Relaxed structures: Ca4Si2Se7S

Biaxial strain was applied to Ca4Si2Se7S in the (100) plane. Positive strain is tensile. Indices refer to the conventional cell of the ordered crystal (Pm). The atoms and the rest of the lattice relaxed, so that the only stress is the imposed one.

Ca4Si2Se7S (Pm), relaxed in vdW-DF (SIESTA):
{"group": "Pm", "cell": {"a": 6.313, "b": 10.12, "c": 6.354, "beta": 110.83}, "sites": [["Ca", "1a", 0.2673, 0, 0.6348], ["Ca", "1b", 0.6333, 0.5, 0.2508], ["Ca", "2c", 0.9893, 0.2454, 0.9929], ["S", "1a", 0.7292, 0, 0.8994], ["Se", "1a", 0.3024, 0, 0.1639], ["Se", "1b", 0.1646, 0.5, 0.3], ["Se", "1b", 0.8786, 0.5, 0.7294], ["Se", "2c", 0.4224, 0.3117, 0.8711], ["Se", "2c", 0.8739, 0.1859, 0.4245], ["Si", "1a", 0.6918, 0, 0.2293], ["Si", "1b", 0.2331, 0.5, 0.6868]]}

Ca4Si2Se7S (Pm), -0.8% biaxial strain in the (100) plane, relaxed in r2SCAN (our DFT code):
{"group": "Pm", "cell": {"a": 6.187, "b": 9.836, "c": 6.221, "beta": 110.35}, "sites": [["Ca", "1a", 0.7516, 0, 0.3624], ["Ca", "1b", 0.3595, 0.5, 0.7337], ["Ca", "2c", 0.0074, 0.255, 0.0096], ["S", "1b", 0.0995, 0.5, 0.2712], ["Se", "1a", 0.2706, 0, 0.1184], ["Se", "1a", 0.6995, 0, 0.8321], ["Se", "1b", 0.8314, 0.5, 0.6941], ["Se", "2c", 0.135, 0.189, 0.579], ["Se", "2c", 0.5742, 0.3134, 0.1311], ["Si", "1a", 0.3142, 0, 0.768], ["Si", "1b", 0.7689, 0.5, 0.3092]]}

Ca4Si2Se7S (Pm), -0.8% biaxial strain in the (100) plane, relaxed in PBEsol (our DFT code):
{"group": "Pm", "cell": {"a": 6.103, "b": 9.703, "c": 6.13, "beta": 110.07}, "sites": [["Ca", "1a", 0.7546, 0, 0.3595], ["Ca", "1b", 0.3573, 0.5, 0.7358], ["Ca", "2c", 0.0069, 0.255, 0.0096], ["S", "1b", 0.1022, 0.5, 0.2702], ["Se", "1a", 0.27, 0, 0.1224], ["Se", "1a", 0.7068, 0, 0.8337], ["Se", "1b", 0.8329, 0.5, 0.7008], ["Se", "2c", 0.1351, 0.1925, 0.5747], ["Se", "2c", 0.5696, 0.3098, 0.131], ["Si", "1a", 0.3153, 0, 0.7661], ["Si", "1b", 0.7664, 0.5, 0.3096]]}

Ca4Si2Se7S (Pm), -0.8% biaxial strain in the (100) plane, relaxed in vdW-DF (SIESTA):
{"group": "Pm", "cell": {"a": 6.303, "b": 10.038, "c": 6.336, "beta": 110.43}, "sites": [["Ca", "1a", 0.7505, 0, 0.3667], ["Ca", "1b", 0.3629, 0.5, 0.7324], ["Ca", "2c", 0.0063, 0.2551, 0.0086], ["S", "1b", 0.1021, 0.5, 0.2712], ["Se", "1a", 0.2707, 0, 0.1218], ["Se", "1a", 0.7019, 0, 0.834], ["Se", "1b", 0.8329, 0.5, 0.6959], ["Se", "2c", 0.1311, 0.1895, 0.5791], ["Se", "2c", 0.5744, 0.313, 0.1273], ["Si", "1a", 0.3141, 0, 0.7683], ["Si", "1b", 0.7699, 0.5, 0.3084]]}

Ca4Si2Se7S (Pm), +0.8% biaxial strain in the (100) plane, relaxed in r2SCAN (our DFT code):
{"group": "Pm", "cell": {"a": 6.182, "b": 9.994, "c": 6.286, "beta": 111.13}, "sites": [["Ca", "1a", 0.2653, 0, 0.6364], ["Ca", "1b", 0.6376, 0.5, 0.2511], ["Ca", "2c", 0.9864, 0.246, 0.9912], ["S", "1a", 0.7295, 0, 0.9032], ["Se", "1a", 0.3031, 0, 0.1622], ["Se", "1b", 0.1663, 0.5, 0.305], ["Se", "1b", 0.882, 0.5, 0.7295], ["Se", "2c", 0.4234, 0.3136, 0.8694], ["Se", "2c", 0.8711, 0.1845, 0.4231], ["Si", "1a", 0.6914, 0, 0.2291], ["Si", "1b", 0.2342, 0.5, 0.6876]]}

Ca4Si2Se7S (Pm), +0.8% biaxial strain in the (100) plane, relaxed in PBEsol (our DFT code):
{"group": "Pm", "cell": {"a": 6.094, "b": 9.86, "c": 6.202, "beta": 110.87}, "sites": [["Ca", "1a", 0.2637, 0, 0.6392], ["Ca", "1b", 0.6401, 0.5, 0.2484], ["Ca", "2c", 0.9868, 0.246, 0.9916], ["S", "1a", 0.731, 0, 0.9011], ["Se", "1a", 0.2962, 0, 0.1606], ["Se", "1b", 0.1644, 0.5, 0.2971], ["Se", "1b", 0.8784, 0.5, 0.7302], ["Se", "2c", 0.4272, 0.3101, 0.8693], ["Se", "2c", 0.8712, 0.188, 0.4277], ["Si", "1a", 0.691, 0, 0.2317], ["Si", "1b", 0.2361, 0.5, 0.6859]]}

Ca4Si2Se7S (Pm), +0.8% biaxial strain in the (100) plane, relaxed in vdW-DF (SIESTA):
{"group": "Pm", "cell": {"a": 6.293, "b": 10.2, "c": 6.405, "beta": 111.22}, "sites": [["Ca", "1a", 0.2669, 0, 0.6325], ["Ca", "1b", 0.6334, 0.5, 0.2522], ["Ca", "2c", 0.9871, 0.2459, 0.9924], ["S", "1a", 0.7292, 0, 0.9007], ["Se", "1a", 0.3009, 0, 0.1612], ["Se", "1b", 0.1636, 0.5, 0.3018], ["Se", "1b", 0.8791, 0.5, 0.7294], ["Se", "2c", 0.4239, 0.3129, 0.8733], ["Se", "2c", 0.8749, 0.1849, 0.4231], ["Si", "1a", 0.6919, 0, 0.2284], ["Si", "1b", 0.2345, 0.5, 0.6876]]}

Ca4Si2Se7S (Pm), +1.6% biaxial strain in the (100) plane, relaxed in r2SCAN (our DFT code):
{"group": "Pm", "cell": {"a": 6.165, "b": 10.074, "c": 6.336, "beta": 111.46}, "sites": [["Ca", "1a", 0.2649, 0, 0.6343], ["Ca", "1b", 0.6375, 0.5, 0.2527], ["Ca", "2c", 0.9849, 0.2464, 0.9909], ["S", "1a", 0.7297, 0, 0.9038], ["Se", "1a", 0.3018, 0, 0.1591], ["Se", "1b", 0.1658, 0.5, 0.3077], ["Se", "1b", 0.8821, 0.5, 0.73], ["Se", "2c", 0.4244, 0.3149, 0.872], ["Se", "2c", 0.8721, 0.1834, 0.4209], ["Si", "1a", 0.6916, 0, 0.2273], ["Si", "1b", 0.2352, 0.5, 0.6888]]}

Ca4Si2Se7S (Pm), +1.6% biaxial strain in the (100) plane, relaxed in PBEsol (our DFT code):
{"group": "Pm", "cell": {"a": 6.078, "b": 9.938, "c": 6.251, "beta": 111.24}, "sites": [["Ca", "1a", 0.2635, 0, 0.6374], ["Ca", "1b", 0.6399, 0.5, 0.25], ["Ca", "2c", 0.9854, 0.2465, 0.9912], ["S", "1a", 0.7316, 0, 0.9021], ["Se", "1a", 0.295, 0, 0.1572], ["Se", "1b", 0.1636, 0.5, 0.2995], ["Se", "1b", 0.8783, 0.5, 0.7306], ["Se", "2c", 0.4279, 0.3114, 0.8717], ["Se", "2c", 0.8725, 0.187, 0.4257], ["Si", "1a", 0.6914, 0, 0.2303], ["Si", "1b", 0.2367, 0.5, 0.6869]]}

Ca4Si2Se7S (Pm), +1.6% biaxial strain in the (100) plane, relaxed in vdW-DF (SIESTA):
{"group": "Pm", "cell": {"a": 6.275, "b": 10.281, "c": 6.456, "beta": 111.57}, "sites": [["Ca", "1a", 0.2666, 0, 0.6298], ["Ca", "1b", 0.6336, 0.5, 0.2533], ["Ca", "2c", 0.9854, 0.2462, 0.9921], ["S", "1a", 0.7293, 0, 0.9014], ["Se", "1a", 0.2999, 0, 0.1587], ["Se", "1b", 0.1629, 0.5, 0.3043], ["Se", "1b", 0.8789, 0.5, 0.7296], ["Se", "2c", 0.4248, 0.3141, 0.8759], ["Se", "2c", 0.8762, 0.1839, 0.4213], ["Si", "1a", 0.6922, 0, 0.227], ["Si", "1b", 0.2353, 0.5, 0.6888]]}

Ca4Si2Se7S (Pm), +1.6% biaxial strain in the (100) plane, other dimensions held, relaxed in r2SCAN (our DFT code):
{"group": "Pm", "cell": {"a": 6.212, "b": 10.074, "c": 6.336, "beta": 111.04}, "sites": [["Ca", "1a", 0.2665, 0, 0.6342], ["Ca", "1b", 0.636, 0.5, 0.2531], ["Ca", "2c", 0.987, 0.2461, 0.9922], ["S", "1a", 0.7302, 0, 0.9022], ["Se", "1a", 0.3056, 0, 0.1606], ["Se", "1b", 0.1654, 0.5, 0.3089], ["Se", "1b", 0.8812, 0.5, 0.7307], ["Se", "2c", 0.4208, 0.3152, 0.8718], ["Se", "2c", 0.8729, 0.1829, 0.4191], ["Si", "1a", 0.6925, 0, 0.2261], ["Si", "1b", 0.2324, 0.5, 0.6894]]}

Ca4Si2Se7S (Pm), +1.6% biaxial strain in the (100) plane, other dimensions held, relaxed in PBEsol (our DFT code):
{"group": "Pm", "cell": {"a": 6.123, "b": 9.938, "c": 6.251, "beta": 110.78}, "sites": [["Ca", "1a", 0.2651, 0, 0.6373], ["Ca", "1b", 0.6386, 0.5, 0.2505], ["Ca", "2c", 0.9869, 0.2461, 0.9922], ["S", "1a", 0.7319, 0, 0.9006], ["Se", "1a", 0.2984, 0, 0.1587], ["Se", "1b", 0.1633, 0.5, 0.3007], ["Se", "1b", 0.878, 0.5, 0.7313], ["Se", "2c", 0.4249, 0.3118, 0.8715], ["Se", "2c", 0.8731, 0.1864, 0.4241], ["Si", "1a", 0.692, 0, 0.2292], ["Si", "1b", 0.2345, 0.5, 0.6875]]}

Ca4Si2Se7S (Pm), +1.6% biaxial strain in the (100) plane, other dimensions held, relaxed in vdW-DF (SIESTA):
{"group": "Pm", "cell": {"a": 6.327, "b": 10.281, "c": 6.456, "beta": 111.13}, "sites": [["Ca", "1a", 0.2684, 0, 0.6295], ["Ca", "1b", 0.6311, 0.5, 0.2538], ["Ca", "2c", 0.9877, 0.2459, 0.9933], ["S", "1a", 0.7299, 0, 0.9001], ["Se", "1a", 0.3036, 0, 0.1601], ["Se", "1b", 0.1628, 0.5, 0.3055], ["Se", "1b", 0.8782, 0.5, 0.7301], ["Se", "2c", 0.4211, 0.3144, 0.8755], ["Se", "2c", 0.877, 0.1835, 0.4198], ["Si", "1a", 0.6932, 0, 0.2261], ["Si", "1b", 0.2326, 0.5, 0.6892]]}
